Cubic Rh3Ge from first principles

This crystal was modelled from Pt3Ga (P4/mbm) by replacing Pt by Pd, then replacing Ga by Ge, then replacing Pd by Rh.

Structure relaxed by PBE in the program GPAW. Relaxed separately: the machine-learned potential PET-OMat-S and LDA (VASP).

Computing times, on virtual CPUs of a shared server
Method | k-points | One run
PBE (GPAW) | 10×10×10 | 59 s on 2 CPUs
LDA (VASP) | 10×10×10 | not given
revTPSS (VASP) | 10×10×10 | not given
PET-OMat-S | n/a | under 1 s on 1 CPU
One run is the wall time to compute the 4-atom cell from scratch, at fixed geometry with those k-points, plus any analysis of its bands, orbitals and charges, which differs between methods.

A machine-learned potential finds that this structure, once disturbed, distorts and gains at least 82 meV per atom. The density of states is a broadened average over interpolated bands, and can be 20% or more from the value at the Fermi level itself. The Fermi velocity is from interpolated bands, which at times puts it 10 to 20% too low.

Property | PBE | PET-OMat-S | LDA
Formation energy (eV/atom) | −0.197 | −0.218 | −0.216
Volume per atom (Å³) | 14.30 | 14.18 | 13.42
Bulk modulus (GPa) | 214 | 209 | 270
Density of states at E_F (states/eV per atom) | 1.24 | n/a | 1.14
Shear modulus (GPa) | 58 | 77 | 74
Debye temperature from elasticity (K) | 316 | 364 | 354
Highest phonon at Γ (cm⁻¹) | n/a | 221 | 243
Mean Fermi velocity (10⁵ m/s) | 2.4 | n/a | 2.6

It has no band gap in PBE, and the states at the Fermi level are mainly Rh d.

At 0 K, PBE in the program VASP finds no imaginary vibration at the zone centre, though PET-OMat-S finds it unstable, with imaginary vibration in a supercell of 32 atoms (down to 62i cm⁻¹).

data_Rh3Ge
_symmetry_space_group_name_H-M 'Pm-3m'
_symmetry_Int_Tables_number 221
_cell_length_a 3.853
_cell_length_b 3.853
_cell_length_c 3.853
_cell_angle_alpha 90
_cell_angle_beta 90
_cell_angle_gamma 90
loop_
_atom_site_label
_atom_site_fract_x
_atom_site_fract_y
_atom_site_fract_z
Ge1 0.5 0.5 0.5
Rh1 0 0 0.5